Relaxed structures: AuAg

In AuAg, every Ag atom was replaced by Li, Mg, Zn or Cd. Each began in the structure of AuAg, and the atoms and the lattice relaxed within its symmetry.

AuAg (Pmma), relaxed in PBEsol (our DFT code):
{"group": "Pmma", "cell": {"a": 4.761, "b": 2.828, "c": 4.996}, "sites": [["Ag", "2e", 0.25, 0, 0.8362], ["Au", "2f", 0.25, 0.5, 0.3351]]}

AuAg (Pmma), relaxed in PBEsol+D3(BJ) (VASP):
{"group": "Pmma", "cell": {"a": 4.691, "b": 2.795, "c": 4.926}, "sites": [["Ag", "2e", 0.25, 0, 0.8361], ["Au", "2f", 0.25, 0.5, 0.3346]]}

AuAg (Pmma), relaxed in BEEF-vdW (VASP):
{"group": "Pmma", "cell": {"a": 4.901, "b": 2.953, "c": 5.143}, "sites": [["Ag", "2e", 0.25, 0, 0.834], ["Au", "2f", 0.25, 0.5, 0.3325]]}

AuAg (Pmma), relaxed in HSE06 (our DFT code):
{"group": "Pmma", "cell": {"a": 4.824, "b": 2.881, "c": 5.064}, "sites": [["Ag", "2e", 0.25, 0, 0.8354], ["Au", "2f", 0.25, 0.5, 0.3357]]}

AuAg (Pmma), relaxed in HSE12 (our DFT code):
{"group": "Pmma", "cell": {"a": 4.825, "b": 2.88, "c": 5.066}, "sites": [["Ag", "2e", 0.25, 0, 0.8355], ["Au", "2f", 0.25, 0.5, 0.3359]]}

AuLi (Pmma), relaxed in PBEsol (our DFT code):
{"group": "Pmma", "cell": {"a": 4.556, "b": 2.781, "c": 4.619}, "sites": [["Au", "2f", 0.25, 0.5, 0.2887], ["Li", "2e", 0.25, 0, 0.7916]]}

AuLi (Pmma), relaxed in r2SCAN (our DFT code):
{"group": "Pmma", "cell": {"a": 4.61, "b": 2.794, "c": 4.682}, "sites": [["Au", "2f", 0.25, 0.5, 0.288], ["Li", "2e", 0.25, 0, 0.792]]}

AuLi (Pmma), relaxed in HSE06 (our DFT code):
{"group": "Pmma", "cell": {"a": 4.62, "b": 2.81, "c": 4.684}, "sites": [["Au", "2f", 0.25, 0.5, 0.2886], ["Li", "2e", 0.25, 0, 0.7903]]}

AuLi (Pmma), relaxed in HSE12 (our DFT code):
{"group": "Pmma", "cell": {"a": 4.624, "b": 2.808, "c": 4.69}, "sites": [["Au", "2f", 0.25, 0.5, 0.289], ["Li", "2e", 0.25, 0, 0.7906]]}

AuMg (started in Pm-3m), relaxed in PBEsol+D3(BJ) (VASP):
{"group": "P4/mmm", "cell": {"a": 3.209, "c": 3.197}, "sites": [["Au", "1d", 0.5, 0.5, 0.5], ["Mg", "1a", 0, 0, 0]]}

AuMg (started in Pm-3m), relaxed in HSE12 (our DFT code):
{"group": "P4/mmm", "cell": {"a": 3.283, "c": 3.281}, "sites": [["Au", "1d", 0.5, 0.5, 0.5], ["Mg", "1a", 0, 0, 0]]}

AuZn (Pmma), relaxed in PBEsol (our DFT code):
{"group": "Pmma", "cell": {"a": 4.463, "b": 3.074, "c": 4.466}, "sites": [["Au", "2f", 0.25, 0.5, 0.2593], ["Zn", "2e", 0.25, 0, 0.7601]]}

AuZn (Pmma), relaxed in BEEF-vdW (VASP):
{"group": "Pmma", "cell": {"a": 4.603, "b": 3.158, "c": 4.601}, "sites": [["Au", "2f", 0.25, 0.5, 0.2563], ["Zn", "2e", 0.25, 0, 0.757]]}

AuCd (Pmma), relaxed in PBEsol+D3(BJ) (VASP):
{"group": "Pmma", "cell": {"a": 4.707, "b": 2.993, "c": 4.979}, "sites": [["Au", "2f", 0.25, 0.5, 0.3179], ["Cd", "2e", 0.25, 0, 0.814]]}

AuCd (Pmma), relaxed in BEEF-vdW (VASP) (doubtful: it relaxed to a cell whose proportions differ from the given one's by over 8%):
{"group": "Pmma", "cell": {"a": 4.875, "b": 3.335, "c": 4.977}, "sites": [["Au", "2f", 0.25, 0.5, 0.2962], ["Cd", "2e", 0.25, 0, 0.7911]]}

AuCd (Pmma), relaxed in HSE06 (our DFT code):
{"group": "Pmma", "cell": {"a": 4.851, "b": 3.136, "c": 4.977}, "sites": [["Au", "2f", 0.25, 0.5, 0.3039], ["Cd", "2e", 0.25, 0, 0.7981]]}

AuCd (Pmma), relaxed in HSE12 (our DFT code):
{"group": "Pmma", "cell": {"a": 4.849, "b": 3.135, "c": 4.968}, "sites": [["Au", "2f", 0.25, 0.5, 0.3032], ["Cd", "2e", 0.25, 0, 0.7975]]}

AuZn (Pmma), held on the lattice of AuAg, relaxed in PBEsol (our DFT code):
{"group": "Pmma", "cell": {"a": 4.761, "b": 2.827, "c": 4.997}, "sites": [["Au", "2f", 0.25, 0.5, 0.2965], ["Zn", "2e", 0.25, 0, 0.8032]]}

AuZn (Pmma), held on the lattice of AuAg, relaxed in PBEsol+D3(BJ) (VASP):
{"group": "Pmma", "cell": {"a": 4.691, "b": 2.795, "c": 4.927}, "sites": [["Au", "2f", 0.25, 0.5, 0.3019], ["Zn", "2e", 0.25, 0, 0.8095]]}

AuZn (Pmma), held on the lattice of AuAg, relaxed in BEEF-vdW (VASP):
{"group": "Pmma", "cell": {"a": 4.901, "b": 2.953, "c": 5.143}, "sites": [["Au", "2f", 0.25, 0.5, 0.2789], ["Zn", "2e", 0.25, 0, 0.7834]]}

AuZn (Pmma), held on the lattice of AuAg, relaxed in r2SCAN (our DFT code):
{"group": "Pmma", "cell": {"a": 4.826, "b": 2.854, "c": 5.06}, "sites": [["Au", "2f", 0.25, 0.5, 0.2815], ["Zn", "2e", 0.25, 0, 0.7878]]}

AuZn (Pmma), held on the lattice of AuAg, relaxed in HSE06 (our DFT code):
{"group": "Pmma", "cell": {"a": 4.824, "b": 2.881, "c": 5.064}, "sites": [["Au", "2f", 0.25, 0.5, 0.297], ["Zn", "2e", 0.25, 0, 0.8036]]}

AuZn (Pmma), held on the lattice of AuAg, relaxed in HSE12 (our DFT code):
{"group": "Pmma", "cell": {"a": 4.825, "b": 2.88, "c": 5.065}, "sites": [["Au", "2f", 0.25, 0.5, 0.2995], ["Zn", "2e", 0.25, 0, 0.8064]]}
